Relaxed structures: HgAs2O6

In HgAs2O6, every Hg atom was replaced by Sr, Cd or Pb. Each began in the structure of HgAs2O6, and the atoms and the lattice relaxed within its symmetry.

HgAs2O6 (P-31m), relaxed in vdW-DF (SIESTA):
{"group": "P-31m", "cell": {"a": 5.075, "c": 5.155}, "sites": [["As", "2d", "1/3", "2/3", 0.5], ["Hg", "1a", 0, 0, 0], ["O", "6k", 0, 0.3813, 0.2896]]}

SrAs2O6 (P-31m), relaxed in vdW-DF (SIESTA):
{"group": "P-31m", "cell": {"a": 5.071, "c": 5.522}, "sites": [["As", "2d", "1/3", "2/3", 0.5], ["O", "6k", 0, 0.3858, 0.301], ["Sr", "1a", 0, 0, 0]]}

CdAs2O6 (P-31m), relaxed in vdW-DF (SIESTA):
{"group": "P-31m", "cell": {"a": 5.045, "c": 5.016}, "sites": [["As", "2d", "1/3", "2/3", 0.5], ["Cd", "1a", 0, 0, 0], ["O", "6k", 0, 0.378, 0.2845]]}

PbAs2O6 (P-31m), relaxed in vdW-DF (SIESTA):
{"group": "P-31m", "cell": {"a": 5.101, "c": 5.607}, "sites": [["As", "2d", "1/3", "2/3", 0.5], ["O", "6k", 0, 0.3876, 0.3042], ["Pb", "1a", 0, 0, 0]]}

PbAs2O6 (P-31m), held on the lattice of HgAs2O6, relaxed in vdW-DF (SIESTA):
{"group": "P-31m", "cell": {"a": 5.075, "c": 5.155}, "sites": [["As", "2d", "1/3", "2/3", 0.5], ["O", "6k", 0, 0.3938, 0.2887], ["Pb", "1a", 0, 0, 0]]}
